Relaxed structures: BaMgC2O6

Biaxial strain was applied to BaMgC2O6 in the (10-10) plane. Positive strain is tensile. The atoms and the rest of the lattice relaxed, so that the only stress is the imposed one.

BaMgC2O6 (R-3m), +0.75% biaxial strain in the (10-10) plane, relaxed in PBE (VASP):
{"group": "C2/m", "cell": {"a": 8.759, "b": 5.117, "c": 6.387, "beta": 117.5}, "sites": [["Ba", "2a", 0, 0, 0], ["C", "4i", 0.24, 0, 0.7202], ["Mg", "2d", 0, 0.5, 0.5], ["O", "4i", 0.1102, 0.5, 0.2739], ["O", "8j", 0.1684, 0.2195, 0.7275]]}

BaMgC2O6 (R-3m), +1.5% biaxial strain in the (10-10) plane, relaxed in PBE (VASP):
{"group": "C2/m", "cell": {"a": 8.722, "b": 5.155, "c": 6.432, "beta": 117.46}, "sites": [["Ba", "2a", 0, 0, 0], ["C", "4i", 0.2396, 0, 0.7197], ["Mg", "2d", 0, 0.5, 0.5], ["O", "4i", 0.1103, 0.5, 0.2756], ["O", "8j", 0.1679, 0.2181, 0.7274]]}

BaMgC2O6 (R-3m), +2.25% biaxial strain in the (10-10) plane, relaxed in PBE (VASP):
{"group": "C2/m", "cell": {"a": 8.686, "b": 5.193, "c": 6.476, "beta": 117.41}, "sites": [["Ba", "2a", 0, 0, 0], ["C", "4i", 0.2391, 0, 0.7191], ["Mg", "2d", 0, 0.5, 0.5], ["O", "4i", 0.1107, 0.5, 0.2776], ["O", "8j", 0.1673, 0.2167, 0.7274]]}

BaMgC2O6 (R-3m), +2.25% biaxial strain in the (10-10) plane, other dimensions held, relaxed in PBE (VASP):
{"group": "C2/m", "cell": {"a": 8.797, "b": 5.193, "c": 6.454, "beta": 117.02}, "sites": [["Ba", "2a", 0, 0, 0], ["C", "4i", 0.2388, 0, 0.7185], ["Mg", "2d", 0, 0.5, 0.5], ["O", "4i", 0.112, 0.5, 0.2763], ["O", "8j", 0.1674, 0.2168, 0.7258]]}
